Relaxed structures: CaFCl

Biaxial strain was applied to CaFCl in the (001) plane. Positive strain is tensile. The atoms and the rest of the lattice relaxed, so that the only stress is the imposed one.

CaFCl (P4/nmm), relaxed in LDA (Quantum ESPRESSO):
{"group": "P4/nmm", "origin": 2, "cell": {"a": 3.78, "c": 6.631}, "sites": [["Ca", "2c", 0.25, 0.25, 0.8034], ["Cl", "2c", 0.25, 0.25, 0.3574], ["F", "2a", 0.25, 0.75, 0]]}

CaFCl (P4/nmm), relaxed in r2SCAN+D3(BJ) (GPAW):
{"group": "P4/nmm", "origin": 2, "cell": {"a": 3.858, "c": 6.791}, "sites": [["Ca", "2c", 0.25, 0.25, 0.8044], ["Cl", "2c", 0.25, 0.25, 0.3554], ["F", "2a", 0.25, 0.75, 0]]}

CaFCl (P4/nmm), relaxed in optB88-vdW (SIESTA):
{"group": "P4/nmm", "origin": 2, "cell": {"a": 3.904, "c": 6.791}, "sites": [["Ca", "2c", 0.25, 0.25, 0.8039], ["Cl", "2c", 0.25, 0.25, 0.3569], ["F", "2a", 0.25, 0.75, 0]]}

CaFCl (P4/nmm), -1.5% biaxial strain in the (001) plane, relaxed in LDA (Quantum ESPRESSO):
{"group": "P4/nmm", "origin": 2, "cell": {"a": 3.723, "c": 6.765}, "sites": [["Ca", "2c", 0.25, 0.25, 0.8041], ["Cl", "2c", 0.25, 0.25, 0.3567], ["F", "2a", 0.25, 0.75, 0]]}

CaFCl (P4/nmm), -1.5% biaxial strain in the (001) plane, relaxed in PBE (VASP):
{"group": "P4/nmm", "origin": 2, "cell": {"a": 3.855, "c": 7.141}, "sites": [["Ca", "2c", 0.25, 0.25, 0.8088], ["Cl", "2c", 0.25, 0.25, 0.3513], ["F", "2a", 0.25, 0.75, 0]]}

CaFCl (P4/nmm), -1.5% biaxial strain in the (001) plane, relaxed in r2SCAN+D3(BJ) (GPAW):
{"group": "P4/nmm", "origin": 2, "cell": {"a": 3.8, "c": 6.951}, "sites": [["Ca", "2c", 0.25, 0.25, 0.8059], ["Cl", "2c", 0.25, 0.25, 0.3539], ["F", "2a", 0.25, 0.75, 0]]}

CaFCl (P4/nmm), -1.5% biaxial strain in the (001) plane, relaxed in optB88-vdW (SIESTA):
{"group": "P4/nmm", "origin": 2, "cell": {"a": 3.845, "c": 6.922}, "sites": [["Ca", "2c", 0.25, 0.25, 0.8046], ["Cl", "2c", 0.25, 0.25, 0.3562], ["F", "2a", 0.25, 0.75, 0]]}

CaFCl (P4/nmm), -0.75% biaxial strain in the (001) plane, relaxed in LDA (Quantum ESPRESSO):
{"group": "P4/nmm", "origin": 2, "cell": {"a": 3.752, "c": 6.695}, "sites": [["Ca", "2c", 0.25, 0.25, 0.8036], ["Cl", "2c", 0.25, 0.25, 0.3571], ["F", "2a", 0.25, 0.75, 0]]}

CaFCl (P4/nmm), -0.75% biaxial strain in the (001) plane, relaxed in PBE (VASP):
{"group": "P4/nmm", "origin": 2, "cell": {"a": 3.884, "c": 7.025}, "sites": [["Ca", "2c", 0.25, 0.25, 0.807], ["Cl", "2c", 0.25, 0.25, 0.3535], ["F", "2a", 0.25, 0.75, 0]]}

CaFCl (P4/nmm), -0.75% biaxial strain in the (001) plane, relaxed in r2SCAN+D3(BJ) (GPAW):
{"group": "P4/nmm", "origin": 2, "cell": {"a": 3.828, "c": 6.864}, "sites": [["Ca", "2c", 0.25, 0.25, 0.8048], ["Cl", "2c", 0.25, 0.25, 0.3548], ["F", "2a", 0.25, 0.75, 0]]}

CaFCl (P4/nmm), -0.75% biaxial strain in the (001) plane, relaxed in optB88-vdW (SIESTA):
{"group": "P4/nmm", "origin": 2, "cell": {"a": 3.875, "c": 6.857}, "sites": [["Ca", "2c", 0.25, 0.25, 0.8042], ["Cl", "2c", 0.25, 0.25, 0.3565], ["F", "2a", 0.25, 0.75, 0]]}

CaFCl (P4/nmm), +0.75% biaxial strain in the (001) plane, relaxed in LDA (Quantum ESPRESSO):
{"group": "P4/nmm", "origin": 2, "cell": {"a": 3.808, "c": 6.572}, "sites": [["Ca", "2c", 0.25, 0.25, 0.8034], ["Cl", "2c", 0.25, 0.25, 0.3576], ["F", "2a", 0.25, 0.75, 0]]}

CaFCl (P4/nmm), +0.75% biaxial strain in the (001) plane, relaxed in PBE (VASP):
{"group": "P4/nmm", "origin": 2, "cell": {"a": 3.943, "c": 6.848}, "sites": [["Ca", "2c", 0.25, 0.25, 0.805], ["Cl", "2c", 0.25, 0.25, 0.3564], ["F", "2a", 0.25, 0.75, 0]]}

CaFCl (P4/nmm), +0.75% biaxial strain in the (001) plane, relaxed in r2SCAN+D3(BJ) (GPAW):
{"group": "P4/nmm", "origin": 2, "cell": {"a": 3.886, "c": 6.727}, "sites": [["Ca", "2c", 0.25, 0.25, 0.8042], ["Cl", "2c", 0.25, 0.25, 0.3558], ["F", "2a", 0.25, 0.75, 0]]}

CaFCl (P4/nmm), +0.75% biaxial strain in the (001) plane, relaxed in optB88-vdW (SIESTA):
{"group": "P4/nmm", "origin": 2, "cell": {"a": 3.933, "c": 6.735}, "sites": [["Ca", "2c", 0.25, 0.25, 0.8039], ["Cl", "2c", 0.25, 0.25, 0.3572], ["F", "2a", 0.25, 0.75, 0]]}

CaFCl (P4/nmm), +1.5% biaxial strain in the (001) plane, relaxed in LDA (Quantum ESPRESSO):
{"group": "P4/nmm", "origin": 2, "cell": {"a": 3.837, "c": 6.514}, "sites": [["Ca", "2c", 0.25, 0.25, 0.8035], ["Cl", "2c", 0.25, 0.25, 0.3577], ["F", "2a", 0.25, 0.75, 0]]}

CaFCl (P4/nmm), +1.5% biaxial strain in the (001) plane, relaxed in PBE (VASP):
{"group": "P4/nmm", "origin": 2, "cell": {"a": 3.973, "c": 6.779}, "sites": [["Ca", "2c", 0.25, 0.25, 0.8047], ["Cl", "2c", 0.25, 0.25, 0.3571], ["F", "2a", 0.25, 0.75, 0]]}

CaFCl (P4/nmm), +1.5% biaxial strain in the (001) plane, relaxed in r2SCAN+D3(BJ) (GPAW):
{"group": "P4/nmm", "origin": 2, "cell": {"a": 3.915, "c": 6.665}, "sites": [["Ca", "2c", 0.25, 0.25, 0.8042], ["Cl", "2c", 0.25, 0.25, 0.3561], ["F", "2a", 0.25, 0.75, 0]]}

CaFCl (P4/nmm), +1.5% biaxial strain in the (001) plane, relaxed in optB88-vdW (SIESTA):
{"group": "P4/nmm", "origin": 2, "cell": {"a": 3.962, "c": 6.673}, "sites": [["Ca", "2c", 0.25, 0.25, 0.8039], ["Cl", "2c", 0.25, 0.25, 0.3575], ["F", "2a", 0.25, 0.75, 0]]}

CaFCl (P4/nmm), +1.5% biaxial strain in the (001) plane, other dimensions held, relaxed in LDA (Quantum ESPRESSO):
{"group": "P4/nmm", "origin": 2, "cell": {"a": 3.837, "c": 6.632}, "sites": [["Ca", "2c", 0.25, 0.25, 0.8051], ["Cl", "2c", 0.25, 0.25, 0.3565], ["F", "2a", 0.25, 0.75, 0]]}

CaFCl (P4/nmm), +1.5% biaxial strain in the (001) plane, other dimensions held, relaxed in PBE (VASP):
{"group": "P4/nmm", "origin": 2, "cell": {"a": 3.973, "c": 6.933}, "sites": [["Ca", "2c", 0.25, 0.25, 0.8075], ["Cl", "2c", 0.25, 0.25, 0.3543], ["F", "2a", 0.25, 0.75, 0]]}

CaFCl (P4/nmm), +1.5% biaxial strain in the (001) plane, other dimensions held, relaxed in r2SCAN+D3(BJ) (GPAW):
{"group": "P4/nmm", "origin": 2, "cell": {"a": 3.915, "c": 6.794}, "sites": [["Ca", "2c", 0.25, 0.25, 0.806], ["Cl", "2c", 0.25, 0.25, 0.3545], ["F", "2a", 0.25, 0.75, 0]]}

CaFCl (P4/nmm), +1.5% biaxial strain in the (001) plane, other dimensions held, relaxed in optB88-vdW (SIESTA):
{"group": "P4/nmm", "origin": 2, "cell": {"a": 3.962, "c": 6.792}, "sites": [["Ca", "2c", 0.25, 0.25, 0.8054], ["Cl", "2c", 0.25, 0.25, 0.3562], ["F", "2a", 0.25, 0.75, 0]]}
